Relaxed structures: NaTaSe2

In NaTaSe2, every Na atom was replaced by Li or Rb. Each began in the structure of NaTaSe2, and the atoms and the lattice relaxed within its symmetry.

NaTaSe2 (P-6m2), relaxed in WC (GPAW):
{"group": "P-6m2", "cell": {"a": 3.503, "c": 7.566}, "sites": [["Na", "1a", 0, 0, 0], ["Se", "2i", "2/3", "1/3", 0.2827], ["Ta", "1d", "1/3", "2/3", 0.5]]}

NaTaSe2 (P-6m2), relaxed in SCAN (VASP):
{"group": "P-6m2", "cell": {"a": 3.516, "c": 7.494}, "sites": [["Na", "1a", 0, 0, 0], ["Se", "2i", "2/3", "1/3", 0.2816], ["Ta", "1d", "1/3", "2/3", 0.5]]}

NaTaSe2 (P-6m2), relaxed in SCAN+rVV10 (VASP):
{"group": "P-6m2", "cell": {"a": 3.509, "c": 7.473}, "sites": [["Na", "1a", 0, 0, 0], ["Se", "2i", "2/3", "1/3", 0.2807], ["Ta", "1d", "1/3", "2/3", 0.5]]}

NaTaSe2 (P-6m2), relaxed in optB88-vdW (SIESTA):
{"group": "P-6m2", "cell": {"a": 3.568, "c": 7.559}, "sites": [["Na", "1a", 0, 0, 0], ["Se", "2i", "2/3", "1/3", 0.2787], ["Ta", "1d", "1/3", "2/3", 0.5]]}

LiTaSe2 (P-6m2), relaxed in WC (GPAW):
{"group": "P-6m2", "cell": {"a": 3.45, "c": 7.111}, "sites": [["Li", "1a", 0, 0, 0], ["Se", "2i", "2/3", "1/3", 0.2643], ["Ta", "1d", "1/3", "2/3", 0.5]]}

LiTaSe2 (P-6m2), relaxed in SCAN (VASP):
{"group": "P-6m2", "cell": {"a": 3.464, "c": 7.102}, "sites": [["Li", "1a", 0, 0, 0], ["Se", "2i", "2/3", "1/3", 0.2654], ["Ta", "1d", "1/3", "2/3", 0.5]]}

LiTaSe2 (P-6m2), relaxed in SCAN+rVV10 (VASP):
{"group": "P-6m2", "cell": {"a": 3.454, "c": 7.064}, "sites": [["Li", "1a", 0, 0, 0], ["Se", "2i", "2/3", "1/3", 0.2637], ["Ta", "1d", "1/3", "2/3", 0.5]]}

LiTaSe2 (P-6m2), relaxed in optB88-vdW (SIESTA):
{"group": "P-6m2", "cell": {"a": 3.514, "c": 7.155}, "sites": [["Li", "1a", 0, 0, 0], ["Se", "2i", "2/3", "1/3", 0.262], ["Ta", "1d", "1/3", "2/3", 0.5]]}

RbTaSe2 (P-6m2), relaxed in WC (GPAW):
{"group": "P-6m2", "cell": {"a": 3.589, "c": 8.283}, "sites": [["Rb", "1a", 0, 0, 0], ["Se", "2i", "2/3", "1/3", 0.3063], ["Ta", "1d", "1/3", "2/3", 0.5]]}

RbTaSe2 (P-6m2), relaxed in SCAN (VASP):
{"group": "P-6m2", "cell": {"a": 3.606, "c": 8.341}, "sites": [["Rb", "1a", 0, 0, 0], ["Se", "2i", "2/3", "1/3", 0.3085], ["Ta", "1d", "1/3", "2/3", 0.5]]}

RbTaSe2 (P-6m2), relaxed in SCAN+rVV10 (VASP):
{"group": "P-6m2", "cell": {"a": 3.595, "c": 8.32}, "sites": [["Rb", "1a", 0, 0, 0], ["Se", "2i", "2/3", "1/3", 0.3077], ["Ta", "1d", "1/3", "2/3", 0.5]]}

RbTaSe2 (P-6m2), relaxed in optB88-vdW (SIESTA):
{"group": "P-6m2", "cell": {"a": 3.653, "c": 8.381}, "sites": [["Rb", "1a", 0, 0, 0], ["Se", "2i", "2/3", "1/3", 0.305], ["Ta", "1d", "1/3", "2/3", 0.5]]}
